Relaxed structures: TaCu

In TaCu, every Ta atom was replaced by Nb, Mo or W. Each began in the structure of TaCu, and the atoms and the lattice relaxed within its symmetry.

TaCu (Pmmn), relaxed in PBEsol:
{"group": "Pmmn", "origin": 2, "cell": {"a": 2.938, "b": 3.529, "c": 5.7}, "sites": [["Cu", "2a", 0.25, 0.25, 0.3927], ["Ta", "2a", 0.25, 0.25, 0.8577]]}

NbCu (Pmmn), relaxed in PBEsol:
{"group": "Pmmn", "origin": 2, "cell": {"a": 2.917, "b": 3.537, "c": 5.739}, "sites": [["Cu", "2a", 0.25, 0.25, 0.3931], ["Nb", "2a", 0.25, 0.25, 0.8575]]}

MoCu (Pmmn), unstable to distortion according to a learned potential, relaxed in r2SCAN:
{"group": "Pmmn", "origin": 2, "cell": {"a": 3.167, "b": 3.172, "c": 5.52}, "sites": [["Cu", "2a", 0.25, 0.25, 0.397], ["Mo", "2a", 0.25, 0.25, 0.8784]]}

MoCu (started in Pmmn), unstable to distortion according to a learned potential, relaxed in PBEsol:
{"group": "P4/nmm", "origin": 2, "cell": {"a": 3.154, "c": 5.481}, "sites": [["Cu", "2c", 0.25, 0.25, 0.3967], ["Mo", "2c", 0.25, 0.25, 0.8783]]}

WCu (Pmmn), unstable to distortion according to a learned potential, relaxed in r2SCAN:
{"group": "Pmmn", "origin": 2, "cell": {"a": 2.605, "b": 3.93, "c": 5.459}, "sites": [["Cu", "2a", 0.25, 0.25, 0.3903], ["W", "2a", 0.25, 0.25, 0.8682]]}

WCu (Pmmn), unstable to distortion according to a learned potential, relaxed in PBEsol:
{"group": "Pmmn", "origin": 2, "cell": {"a": 2.592, "b": 3.926, "c": 5.423}, "sites": [["Cu", "2a", 0.25, 0.25, 0.3891], ["W", "2a", 0.25, 0.25, 0.868]]}

MoCu (Pmmn), held on the lattice of TaCu, relaxed in r2SCAN:
{"group": "Pmmn", "origin": 2, "cell": {"a": 2.952, "b": 3.549, "c": 5.729}, "sites": [["Cu", "2a", 0.25, 0.25, 0.3958], ["Mo", "2a", 0.25, 0.25, 0.8848]]}

MoCu (Pmmn), held on the lattice of TaCu, relaxed in PBEsol:
{"group": "Pmmn", "origin": 2, "cell": {"a": 2.938, "b": 3.529, "c": 5.7}, "sites": [["Cu", "2a", 0.25, 0.25, 0.395], ["Mo", "2a", 0.25, 0.25, 0.884]]}
